Sr3ZnO4 (I-42m)

Sr3ZnO4 was derived from Be3ZnO4 (I-42m) by replacing Be by Sr.

The geometry is from r2SCAN (VASP, 520 eV cutoff) under symmetry constraints. Single-point runs followed with the hybrid HSE06 (VASP). Values from PBEsol (Quantum ESPRESSO) and the machine-learned potential SevenNet-0 follow a separate relaxation.

Computing times, on virtual CPUs of a shared Intel Xeon server
Method | k-points | One run
r2SCAN (VASP) | 6×6×6 | not given
PBEsol (Quantum ESPRESSO) | 6×6×6 | 3.1 min on 1 CPU
TASK (VASP) | 6×6×6 | not given
HSE06 (VASP) | 4×4×4 | not given
HSE06+BSE (VASP) | 6×6×6 | not given
SevenNet-0 | n/a | under 1 s on 1 CPU
One run is the wall time to compute the 8-atom cell from scratch, at fixed geometry with those k-points, plus any analysis of its bands, orbitals and charges, which differs between methods. The time of a method with +BSE in its name includes its semilocal bands and screening, but not the run whose gap it borrows.

The cell's proportions changed by 57% as it relaxed. A machine-learned potential finds that this structure, once disturbed, distorts and gains at least 70 meV per atom.

Property | r2SCAN | HSE06 | PBEsol | SevenNet-0
Band gap (eV) | 2.75 | 3.72 | 2.27 | n/a
Formation energy (eV/atom) | −2.510 | n/a | −2.342 | −2.296
Volume per atom (Å³) | 16.61 | n/a | 16.24 | 17.63
Harmonic-mean electron mass (m_e) | 0.406 | n/a | 0.383 | n/a
Harmonic-mean hole mass (m_e) | 3.77 | n/a | 4.07 | n/a
Highest TO phonon at Γ (cm⁻¹) | n/a | n/a | 496 | 458

In r2SCAN the gap is indirect; the valence edge is mainly O p and Zn d. Excitons were added by the Bethe-Salpeter equation (HSE06+BSE, in VASP), on r2SCAN bands moved rigidly to the gap of HSE06. The equation's k-mesh and limited bands can put its refractive index 5% off, or 10% near the absorption edge. HSE06's gap is often 1 to 3 eV too narrow in a wide-gap crystal, and about 1 eV in a thin film, which puts the excitons too low by as much, and an index up to 15% too high. In HSE06+BSE, the mean refractive index at 589 nm is 2.02.

At 0 K, PBEsol finds it unstable against strain.

The crystal is tetragonal (I-42m). Its primitive cell in POSCAR format:
Sr3ZnO4
1.0
-2.9947 2.9947 3.7035
2.9947 -2.9947 3.7035
2.9947 2.9947 -3.7035
Sr O Zn
3 4 1
Direct
0.5 0.5 0
0.25 0.75 0.5
0.75 0.25 0.5
0.1305 0.6821 0
0.3179 0.3179 0.4484
0.6821 0.1305 0
0.8695 0.8695 0.5516
0 0 0

Sr has 4 O at 2.42 to 2.44 Å; Zn has 4 O at 2.02 Å.